Relaxed structures: TlGaSeTe

Biaxial strain was applied to TlGaSeTe in the (0001) plane. Positive strain is tensile. Indices refer to the conventional cell of the ordered crystal (P-6m2). The atoms and the rest of the lattice relaxed, so that the only stress is the imposed one.

TlGaSeTe (P-6m2), relaxed in rev-vdW-DF2 (VASP):
{"group": "P-6m2", "cell": {"a": 4.117, "c": 16.682}, "sites": [["Ga", "2g", 0, 0, 0.4258], ["Se", "2h", "1/3", "2/3", 0.3642], ["Te", "2i", "2/3", "1/3", 0.1831], ["Tl", "2h", "1/3", "2/3", 0.0856]]}

TlGaSeTe (P-6m2), -1.5% biaxial strain in the (0001) plane, relaxed in r2SCAN+D3(BJ) (VASP):
{"group": "P-6m2", "cell": {"a": 4.008, "c": 17.091}, "sites": [["Ga", "2g", 0, 0, 0.4286], ["Se", "2h", "1/3", "2/3", 0.368], ["Te", "2i", "2/3", "1/3", 0.1782], ["Tl", "2h", "1/3", "2/3", 0.0821]]}

TlGaSeTe (P-6m2), -1.5% biaxial strain in the (0001) plane, relaxed in rev-vdW-DF2 (VASP):
{"group": "P-6m2", "cell": {"a": 4.056, "c": 17.0}, "sites": [["Ga", "2g", 0, 0, 0.4273], ["Se", "2h", "1/3", "2/3", 0.365], ["Te", "2i", "2/3", "1/3", 0.1849], ["Tl", "2h", "1/3", "2/3", 0.0849]]}

TlGaSeTe (P-6m2), -3% biaxial strain in the (0001) plane, relaxed in r2SCAN+D3(BJ) (VASP):
{"group": "P-6m2", "cell": {"a": 3.947, "c": 17.372}, "sites": [["Ga", "2g", 0, 0, 0.4298], ["Se", "2h", "1/3", "2/3", 0.3683], ["Te", "2i", "2/3", "1/3", 0.1805], ["Tl", "2h", "1/3", "2/3", 0.0818]]}

TlGaSeTe (P-6m2), -3% biaxial strain in the (0001) plane, relaxed in rev-vdW-DF2 (VASP):
{"group": "P-6m2", "cell": {"a": 3.994, "c": 17.409}, "sites": [["Ga", "2g", 0, 0, 0.4292], ["Se", "2h", "1/3", "2/3", 0.3665], ["Te", "2i", "2/3", "1/3", 0.1884], ["Tl", "2h", "1/3", "2/3", 0.0849]]}

TlGaSeTe (P-6m2), -4.5% biaxial strain in the (0001) plane, relaxed in r2SCAN+D3(BJ) (VASP):
{"group": "P-6m2", "cell": {"a": 3.886, "c": 18.062}, "sites": [["Ga", "2g", 0, 0, 0.4326], ["Se", "2h", "1/3", "2/3", 0.3718], ["Te", "2i", "2/3", "1/3", 0.1881], ["Tl", "2h", "1/3", "2/3", 0.0834]]}

TlGaSeTe (P-6m2), -4.5% biaxial strain in the (0001) plane, relaxed in rev-vdW-DF2 (VASP):
{"group": "P-6m2", "cell": {"a": 3.932, "c": 17.932}, "sites": [["Ga", "2g", 0, 0, 0.4314], ["Se", "2h", "1/3", "2/3", 0.3689], ["Te", "2i", "2/3", "1/3", 0.1922], ["Tl", "2h", "1/3", "2/3", 0.0854]]}

TlGaSeTe (P-6m2), -4.5% biaxial strain in the (0001) plane, other dimensions held, relaxed in r2SCAN+D3(BJ) (VASP):
{"group": "P-6m2", "cell": {"a": 3.886, "c": 16.901}, "sites": [["Ga", "2g", 0, 0, 0.4285], ["Se", "2h", "1/3", "2/3", 0.3645], ["Te", "2i", "2/3", "1/3", 0.1872], ["Tl", "2h", "1/3", "2/3", 0.0836]]}

TlGaSeTe (P-6m2), -4.5% biaxial strain in the (0001) plane, other dimensions held, relaxed in rev-vdW-DF2 (VASP):
{"group": "P-6m2", "cell": {"a": 3.932, "c": 16.68}, "sites": [["Ga", "2g", 0, 0, 0.4272], ["Se", "2h", "1/3", "2/3", 0.3613], ["Te", "2i", "2/3", "1/3", 0.1945], ["Tl", "2h", "1/3", "2/3", 0.0865]]}
